Relaxed structures: Ba2YTi3O8

Shear strain was applied to Ba2YTi3O8 between [001] and [100]. The strain is the decrease of the right angle between them, in hundredths of a radian. Indices refer to the conventional cell of the ordered crystal (P4/mmm). Only the atoms relaxed in the strained cells.

Ba2YTi3O8 (P4/mmm), +1.5% shear strain between [001] and [100], relaxed in PBE (Quantum ESPRESSO):
{"group": "P2/m", "cell": {"a": 3.988, "b": 3.988, "c": 11.535, "beta": 90.86}, "sites": [["Ba", "2n", 0.4978, 0.5, 0.8298], ["O", "1b", 0, 0.5, 0], ["O", "1d", 0.5, 0, 0], ["O", "2m", 0.0018, 0, 0.1829], ["O", "2m", 0.4991, 0, 0.6282], ["O", "2n", 0.0013, 0.5, 0.6282], ["Ti", "1a", 0, 0, 0], ["Ti", "2m", 0.0002, 0, 0.3529], ["Y", "1h", 0.5, 0.5, 0.5]]}

Ba2YTi3O8 (P4/mmm), +3% shear strain between [001] and [100], relaxed in PBE (Quantum ESPRESSO):
{"group": "P2/m", "cell": {"a": 3.988, "b": 3.988, "c": 11.536, "beta": 91.72}, "sites": [["Ba", "2n", 0.4955, 0.5, 0.8298], ["O", "1b", 0, 0.5, 0], ["O", "1d", 0.5, 0, 0], ["O", "2m", 0.0037, 0, 0.1829], ["O", "2m", 0.4982, 0, 0.6281], ["O", "2n", 0.0026, 0.5, 0.6282], ["Ti", "1a", 0, 0, 0], ["Ti", "2m", 0.0005, 0, 0.3528], ["Y", "1h", 0.5, 0.5, 0.5]]}

Ba2YTi3O8 (P4/mmm), +4.5% shear strain between [001] and [100], relaxed in PBE (Quantum ESPRESSO):
{"group": "P2/m", "cell": {"a": 3.989, "b": 3.988, "c": 11.537, "beta": 92.58}, "sites": [["Ba", "2n", 0.4933, 0.5, 0.8299], ["O", "1b", 0, 0.5, 0], ["O", "1d", 0.5, 0, 0], ["O", "2m", 0.0055, 0, 0.183], ["O", "2m", 0.4972, 0, 0.6279], ["O", "2n", 0.0038, 0.5, 0.6283], ["Ti", "1a", 0, 0, 0], ["Ti", "2m", 0.001, 0, 0.3527], ["Y", "1h", 0.5, 0.5, 0.5]]}
